Relaxed structures: CsPb2F5

In CsPb2F5, every Pb atom was replaced by Sr, Sn or Ba. Each began in the structure of CsPb2F5, and the atoms and the lattice relaxed within its symmetry.

CsPb2F5 (I4/mmm), relaxed in rev-vdW-DF2 (VASP):
{"group": "I4/mmm", "cell": {"a": 4.726, "c": 13.739}, "sites": [["Cs", "2a", 0, 0, 0], ["F", "2b", 0, 0, 0.5], ["F", "8g", 0, 0.5, 0.1411], ["Pb", "4e", 0, 0, 0.3304]]}

CsSr2F5 (I4/mmm), unstable to distortion according to a learned potential, relaxed in PBEsol (our DFT code):
{"group": "I4/mmm", "cell": {"a": 4.693, "c": 14.396}, "sites": [["Cs", "2a", 0, 0, 0], ["F", "2b", 0, 0, 0.5], ["F", "8g", 0, 0.5, 0.151], ["Sr", "4e", 0, 0, 0.3375]]}

CsSr2F5 (I4/mmm), unstable to distortion according to a learned potential, relaxed in rev-vdW-DF2 (VASP):
{"group": "I4/mmm", "cell": {"a": 4.732, "c": 14.207}, "sites": [["Cs", "2a", 0, 0, 0], ["F", "2b", 0, 0, 0.5], ["F", "8g", 0, 0.5, 0.1522], ["Sr", "4e", 0, 0, 0.3332]]}

CsSr2F5 (I4/mmm), unstable to distortion according to a learned potential, relaxed in r2SCAN+rVV10+SOC (our DFT code):
{"group": "I4/mmm", "cell": {"a": 4.692, "c": 13.914}, "sites": [["Cs", "2a", 0, 0, 0], ["F", "2b", 0, 0, 0.5], ["F", "8g", 0, 0.5, 0.1525], ["Sr", "4e", 0, 0, 0.3306]]}

CsSr2F5 (I4/mmm), unstable to distortion according to a learned potential, relaxed in WC (SIESTA):
{"group": "I4/mmm", "cell": {"a": 4.7, "c": 14.157}, "sites": [["Cs", "2a", 0, 0, 0], ["F", "2b", 0, 0, 0.5], ["F", "8g", 0, 0.5, 0.1515], ["Sr", "4e", 0, 0, 0.3342]]}

CsSn2F5 (I4/mmm), unstable to distortion according to a learned potential, relaxed in PBEsol (our DFT code):
{"group": "I4/mmm", "cell": {"a": 4.566, "c": 14.347}, "sites": [["Cs", "2a", 0, 0, 0], ["F", "2b", 0, 0, 0.5], ["F", "8g", 0, 0.5, 0.1312], ["Sn", "4e", 0, 0, 0.3423]]}

CsSn2F5 (I4/mmm), unstable to distortion according to a learned potential, relaxed in rev-vdW-DF2 (VASP):
{"group": "I4/mmm", "cell": {"a": 4.599, "c": 14.06}, "sites": [["Cs", "2a", 0, 0, 0], ["F", "2b", 0, 0, 0.5], ["F", "8g", 0, 0.5, 0.135], ["Sn", "4e", 0, 0, 0.3378]]}

CsSn2F5 (I4/mmm), unstable to distortion according to a learned potential, relaxed in r2SCAN+rVV10+SOC (our DFT code):
{"group": "I4/mmm", "cell": {"a": 4.542, "c": 13.933}, "sites": [["Cs", "2a", 0, 0, 0], ["F", "2b", 0, 0, 0.5], ["F", "8g", 0, 0.5, 0.1323], ["Sn", "4e", 0, 0, 0.3378]]}

CsSn2F5 (I4/mmm), unstable to distortion according to a learned potential, relaxed in WC (SIESTA):
{"group": "I4/mmm", "cell": {"a": 4.584, "c": 13.844}, "sites": [["Cs", "2a", 0, 0, 0], ["F", "2b", 0, 0, 0.5], ["F", "8g", 0, 0.5, 0.1361], ["Sn", "4e", 0, 0, 0.3345]]}

CsBa2F5 (I4/mmm), unstable to distortion according to a learned potential, relaxed in PBEsol (our DFT code):
{"group": "I4/mmm", "cell": {"a": 4.958, "c": 14.275}, "sites": [["Ba", "4e", 0, 0, 0.3277], ["Cs", "2a", 0, 0, 0], ["F", "2b", 0, 0, 0.5], ["F", "8g", 0, 0.5, 0.148]]}

CsBa2F5 (I4/mmm), unstable to distortion according to a learned potential, relaxed in rev-vdW-DF2 (VASP):
{"group": "I4/mmm", "cell": {"a": 4.982, "c": 14.049}, "sites": [["Ba", "4e", 0, 0, 0.3231], ["Cs", "2a", 0, 0, 0], ["F", "2b", 0, 0, 0.5], ["F", "8g", 0, 0.5, 0.1486]]}

CsBa2F5 (I4/mmm), unstable to distortion according to a learned potential, relaxed in r2SCAN+rVV10+SOC (our DFT code):
{"group": "I4/mmm", "cell": {"a": 4.954, "c": 13.723}, "sites": [["Ba", "4e", 0, 0, 0.3192], ["Cs", "2a", 0, 0, 0], ["F", "2b", 0, 0, 0.5], ["F", "8g", 0, 0.5, 0.1486]]}

CsBa2F5 (I4/mmm), unstable to distortion according to a learned potential, relaxed in WC (SIESTA):
{"group": "I4/mmm", "cell": {"a": 4.955, "c": 14.006}, "sites": [["Ba", "4e", 0, 0, 0.3235], ["Cs", "2a", 0, 0, 0], ["F", "2b", 0, 0, 0.5], ["F", "8g", 0, 0.5, 0.1488]]}

CsSn2F5 (I4/mmm), held on the lattice of CsPb2F5, relaxed in r2SCAN (our DFT code):
{"group": "I4/mmm", "cell": {"a": 4.731, "c": 13.845}, "sites": [["Cs", "2a", 0, 0, 0], ["F", "2b", 0, 0, 0.5], ["F", "8g", 0, 0.5, 0.1328], ["Sn", "4e", 0, 0, 0.341]]}

CsSn2F5 (I4/mmm), held on the lattice of CsPb2F5, relaxed in PBEsol (our DFT code):
{"group": "I4/mmm", "cell": {"a": 4.714, "c": 13.944}, "sites": [["Cs", "2a", 0, 0, 0], ["F", "2b", 0, 0, 0.5], ["F", "8g", 0, 0.5, 0.1339], ["Sn", "4e", 0, 0, 0.3416]]}

CsSn2F5 (I4/mmm), held on the lattice of CsPb2F5, relaxed in rev-vdW-DF2 (VASP):
{"group": "I4/mmm", "cell": {"a": 4.726, "c": 13.739}, "sites": [["Cs", "2a", 0, 0, 0], ["F", "2b", 0, 0, 0.5], ["F", "8g", 0, 0.5, 0.1368], ["Sn", "4e", 0, 0, 0.3375]]}

CsSn2F5 (I4/mmm), held on the lattice of CsPb2F5, relaxed in r2SCAN+rVV10+SOC (our DFT code):
{"group": "I4/mmm", "cell": {"a": 4.695, "c": 13.456}, "sites": [["Cs", "2a", 0, 0, 0], ["F", "2b", 0, 0, 0.5], ["F", "8g", 0, 0.5, 0.1349], ["Sn", "4e", 0, 0, 0.3367]]}

CsSn2F5 (I4/mmm), held on the lattice of CsPb2F5, relaxed in WC (SIESTA):
{"group": "I4/mmm", "cell": {"a": 4.722, "c": 13.616}, "sites": [["Cs", "2a", 0, 0, 0], ["F", "2b", 0, 0, 0.5], ["F", "8g", 0, 0.5, 0.1379], ["Sn", "4e", 0, 0, 0.335]]}
